Crystal record: SnBiTe3 (R-3)

SnBiTe3 was modelled from SiBiTe3 (R-3) by replacing Si by Sn.

Method
Structure relaxed by HSE06+D3 in the program VASP. Also run on that structure: r2SCAN (VASP) and MGGAC (VASP). Relaxed separately: r2SCAN+D3(BJ) (VASP).

Computing times, on virtual CPUs of a shared Intel Xeon server
Method | k-points | One run
HSE06+D3 (VASP) | 2×2×2 | 6.8 min on 6 CPUs
r2SCAN+D3(BJ) (VASP) | 4×4×4 | 4.6 min on 2 CPUs
r2SCAN (VASP) | 4×4×4 | 6.5 min on 2 CPUs
MGGAC (VASP) | 4×4×4 | 4.3 min on 2 CPUs
One run is the wall time to compute the 10-atom cell from scratch, at fixed geometry with those k-points, plus any analysis of its bands, orbitals and charges, which differs between methods. Semilocal runs correct the energies, forces and stresses of HSE06+D3 (VASP) for a coarse k-mesh, and a single run's time leaves them out.

Spin-orbit coupling is left out of the properties listed below, though the crystal holds Bi and Te. HSE06+D3 (VASP): In tests on layered crystals, this functional mostly had a layer's own lattice within 1%, but put the layers 2 to 3% too far apart. MGGAC is a meta-GGA whose exchange comes from a model hole and depends on the kinetic energy density alone. The HSE06+D3 k-mesh is coarse, which can put its gap about 0.05 eV off.

Structure
data_SnBiTe3
_symmetry_space_group_name_H-M 'R-3'
_symmetry_Int_Tables_number 148
_cell_length_a 7.481
_cell_length_b 7.481
_cell_length_c 22.087
_cell_angle_alpha 90
_cell_angle_beta 90
_cell_angle_gamma 120
loop_
_atom_site_label
_atom_site_fract_x
_atom_site_fract_y
_atom_site_fract_z
Sn1 0 0 0.438
Te1 0.3303 0.0223 0.2598
Bi1 0 0 0.167

Bi has 6 Te at 3.15 to 3.19 Å.

Properties
Property | Method and value
Band gap (eV) | HSE06+D3 gives 0.66, r2SCAN+D3(BJ) gives 0.41, r2SCAN gives 0.45, MGGAC gives 1.00
Formation energy (eV/atom) | r2SCAN+D3(BJ) gives −0.212
Volume per atom (Å³) | HSE06+D3 gives 35.69, r2SCAN+D3(BJ) gives 35.78
Harmonic-mean electron mass (m_e) | r2SCAN+D3(BJ) gives 0.097
Harmonic-mean hole mass (m_e) | r2SCAN+D3(BJ) gives 0.40

In HSE06+D3 the valence edge is mainly Te p; the conduction edge is mainly Te p, Te s and Bi p. Local-orbital PBEsol+D3(BJ) in the program SIESTA disagrees on the band gap, giving 0.00 eV. Rev-vdW-DF2 in the program VASP disagrees on the band gap, giving 0.00 eV.